Relaxed structures: HfVAl2

One point defect at a time was put into HfVAl2: V vacancy; C interstitial. The perfect cell has 32 atoms. Its lattice was held, and the atoms relaxed.

HfVAl2 (P4/mmm), relaxed in r2SCAN (VASP):
{"group": "P4/mmm", "cell": {"a": 3.971, "c": 4.153}, "sites": [["Al", "2e", 0, 0.5, 0.5], ["Hf", "1a", 0, 0, 0], ["V", "1c", 0.5, 0.5, 0]]}

HfVAl2 (P4/mmm), relaxed in PBEsol (VASP):
{"group": "P4/mmm", "cell": {"a": 3.948, "c": 4.141}, "sites": [["Al", "2e", 0, 0.5, 0.5], ["Hf", "1a", 0, 0, 0], ["V", "1c", 0.5, 0.5, 0]]}

HfVAl2 (P4/mmm), relaxed in SG4 (VASP):
{"group": "P4/mmm", "cell": {"a": 3.956, "c": 4.14}, "sites": [["Al", "2e", 0, 0.5, 0.5], ["Hf", "1a", 0, 0, 0], ["V", "1c", 0.5, 0.5, 0]]}

A neutral V vacancy in HfVAl2 (P4/mmm), 32-atom cell, relaxed in r2SCAN (VASP):
{"group": "I4/mmm", "cell": {"a": 11.233, "c": 8.305}, "sites": [["Al", "16k", 0.1247, 0.3753, 0.25], ["Al", "16m", 0.1273, 0.1273, 0.253], ["Hf", "8i", 0, 0.2474, 0], ["Hf", "8j", 0, 0.2495, 0.5], ["V", "2b", 0, 0, 0.5], ["V", "4c", 0, 0.5, 0], ["V", "8h", 0.248, 0.248, 0]]}

A neutral V vacancy in HfVAl2 (P4/mmm), 32-atom cell, relaxed in PBEsol (VASP):
{"group": "I4/mmm", "cell": {"a": 11.168, "c": 8.282}, "sites": [["Al", "16k", 0.1247, 0.3753, 0.25], ["Al", "16m", 0.127, 0.127, 0.2528], ["Hf", "8i", 0, 0.2476, 0], ["Hf", "8j", 0, 0.2495, 0.5], ["V", "2b", 0, 0, 0.5], ["V", "4c", 0, 0.5, 0], ["V", "8h", 0.2478, 0.2478, 0]]}

A neutral V vacancy in HfVAl2 (P4/mmm), 32-atom cell, relaxed in SG4 (VASP):
{"group": "I4/mmm", "cell": {"a": 11.189, "c": 8.281}, "sites": [["Al", "16k", 0.1247, 0.3753, 0.25], ["Al", "16m", 0.1269, 0.1269, 0.2531], ["Hf", "8i", 0, 0.247, 0], ["Hf", "8j", 0, 0.2495, 0.5], ["V", "2b", 0, 0, 0.5], ["V", "4c", 0, 0.5, 0], ["V", "8h", 0.2478, 0.2478, 0]]}

A neutral C interstitial in HfVAl2 (P4/mmm), 32-atom cell, relaxed in r2SCAN (VASP):
{"group": "Fmmm", "cell": {"a": 8.305, "b": 15.886, "c": 15.886}, "sites": [["Al", "8d", 0.25, 0, 0.25], ["Al", "8e", 0.25, 0.25, 0], ["Al", "8f", 0.25, 0.25, 0.25], ["Al", "8g", 0.2476, 0, 0.5], ["Al", "32p", 0.2499, 0.1258, 0.3742], ["C", "4a", 0, 0, 0], ["Hf", "8i", 0, 0, 0.1356], ["Hf", "8i", 0, 0, 0.3738], ["Hf", "16m", 0, 0.2498, 0.3752], ["V", "8h", 0, 0.1234, 0.5], ["V", "8h", 0, 0.1247, 0], ["V", "16m", 0, 0.1284, 0.252]]}

A neutral C interstitial in HfVAl2 (P4/mmm), 32-atom cell, relaxed in PBEsol (VASP):
{"group": "Fmmm", "cell": {"a": 8.282, "b": 15.794, "c": 15.794}, "sites": [["Al", "8d", 0.25, 0, 0.25], ["Al", "8e", 0.25, 0.25, 0], ["Al", "8f", 0.25, 0.25, 0.25], ["Al", "8g", 0.2471, 0, 0], ["Al", "32p", 0.2499, 0.1257, 0.1258], ["C", "4b", 0, 0, 0.5], ["Hf", "8i", 0, 0, 0.1263], ["Hf", "8i", 0, 0, 0.3641], ["Hf", "16m", 0, 0.2498, 0.1246], ["V", "8h", 0, 0.1232, 0], ["V", "8h", 0, 0.1245, 0.5], ["V", "16m", 0, 0.1289, 0.2478]]}

A neutral C interstitial in HfVAl2 (P4/mmm), 32-atom cell, relaxed in SG4 (VASP):
{"group": "Fmmm", "cell": {"a": 8.281, "b": 15.824, "c": 15.824}, "sites": [["Al", "8d", 0.25, 0, 0.25], ["Al", "8e", 0.25, 0.25, 0], ["Al", "8f", 0.25, 0.25, 0.25], ["Al", "8g", 0.2474, 0, 0.5], ["Al", "32p", 0.2499, 0.1257, 0.3742], ["C", "4a", 0, 0, 0], ["Hf", "8i", 0, 0, 0.1357], ["Hf", "8i", 0, 0, 0.3737], ["Hf", "16m", 0, 0.2498, 0.3754], ["V", "8h", 0, 0.1232, 0.5], ["V", "8h", 0, 0.1243, 0], ["V", "16m", 0, 0.1288, 0.2522]]}
